Relaxed structures: Nb2MoO6

In Nb2MoO6, every Nb atom was replaced by V or W. Each began in the structure of Nb2MoO6, and the atoms and the lattice relaxed within its symmetry.

Nb2MoO6 (P-31m), unstable to distortion according to a learned potential, relaxed in r2SCAN (VASP):
{"group": "P-31m", "cell": {"a": 5.105, "c": 4.504}, "sites": [["Mo", "1b", 0, 0, 0.5], ["Nb", "2c", "1/3", "2/3", 0], ["O", "6k", 0, 0.3247, 0.2492]]}

Nb2MoO6 (P-31m), unstable to distortion according to a learned potential, relaxed in PBEsol (VASP):
{"group": "P-31m", "cell": {"a": 5.058, "c": 4.522}, "sites": [["Mo", "1b", 0, 0, 0.5], ["Nb", "2c", "1/3", "2/3", 0], ["O", "6k", 0, 0.3228, 0.2508]]}

W2MoO6 (P-31m), unstable to distortion according to a learned potential, relaxed in r2SCAN (VASP):
{"group": "P-31m", "cell": {"a": 4.814, "c": 4.87}, "sites": [["Mo", "1b", 0, 0, 0.5], ["O", "6k", 0, 0.3223, 0.2563], ["W", "2c", "1/3", "2/3", 0]]}

V2MoO6 (P-31m), held on the lattice of Nb2MoO6, spin-polarized, relaxed in r2SCAN (VASP):
{"group": "P-31m", "cell": {"a": 5.105, "c": 4.504}, "sites": [["Mo", "1b", 0, 0, 0.5], ["O", "6k", 0, 0.325, 0.2384], ["V", "2c", "1/3", "2/3", 0]]}

V2MoO6 (P-31m), held on the lattice of Nb2MoO6, spin-polarized, relaxed in PBEsol (VASP):
{"group": "P-31m", "cell": {"a": 5.059, "c": 4.522}, "sites": [["Mo", "1b", 0, 0, 0.5], ["O", "6k", 0, 0.3252, 0.2374], ["V", "2c", "1/3", "2/3", 0]]}
